Relaxed structures: Ba2ScNbO6

In Ba2ScNbO6, one Ba atom in 6 was replaced by K or La. All runs used one cell of 30 atoms, in which the atoms and the lattice relaxed.

Ba2ScNbO6 (Fm-3m), relaxed in LDA (VASP):
{"group": "Fm-3m", "cell": {"a": 8.146}, "sites": [["Ba", "8c", 0.25, 0.25, 0.25], ["Nb", "4a", 0, 0, 0], ["O", "24e", 0, 0, 0.2435], ["Sc", "4b", 0, 0, 0.5]]}

K substituting for Ba in Ba2ScNbO6 (Fm-3m), 1 in 6, relaxed in LDA (VASP):
{"group": "I-4m2", "cell": {"a": 5.75, "c": 24.43}, "sites": [["Ba", "2c", 0, 0.5, 0.25], ["Ba", "4f", 0, 0.5, 0.0836], ["Ba", "4f", 0, 0.5, 0.5849], ["K", "2d", 0, 0.5, 0.75], ["Nb", "2b", 0, 0, 0.5], ["Nb", "4e", 0, 0, 0.1681], ["O", "4e", 0, 0, 0.0852], ["O", "4e", 0, 0, 0.2476], ["O", "4e", 0, 0, 0.4189], ["O", "8g", 0.2434, 0.2434, 0.5], ["O", "16j", 0.2408, 0.2461, 0.1652], ["Sc", "2a", 0, 0, 0], ["Sc", "4e", 0, 0, 0.3323]]}

La substituting for Ba in Ba2ScNbO6 (Fm-3m), 1 in 6, relaxed in LDA (VASP):
30
Lattice="-0.0015 -4.0562 -4.0677 -0.0008 -4.0561 4.0676 -12.1578 -0.0035 4.0666" pbc="T T T"
O -4.07 -4.05 -1.994
O -10.175 -4.329 -0.11
O -0.081 -1.98 -0.087
O -4.168 -6.036 -0.005
O -2.07 -4.161 -0.005
Nb -12.153 -4.055 0.023
Nb -4.069 -4.052 -0.007
Sc -0.004 -4.057 0.027
Sc -8.134 -4.046 0.027
O -6.068 -3.941 -0.004
O -3.97 -2.066 -0.002
Ba -6.071 -6.077 2.016
Ba -2.05 -6.077 2.041
O -12.084 -4.097 2
O -4.069 -4.053 1.985
Ba -6.088 -2.026 2.042
Ba -2.066 -2.026 2.015
Ba -10.148 -6.081 2.074
O -8.197 -4.075 2.094
La -10.145 -2.026 2.211
O -10.121 -3.776 3.96
O -8.052 -2.066 3.998
O -6.181 -4.17 4.069
Nb -8.142 -4.05 4.092
Sc -4.068 -4.052 4.062
O -1.956 -3.932 4.072
O -8.428 -6.026 4.245
O -11.863 -6.136 4.263
O -8.215 -4.026 6.068
O -12.105 -4.01 6.161
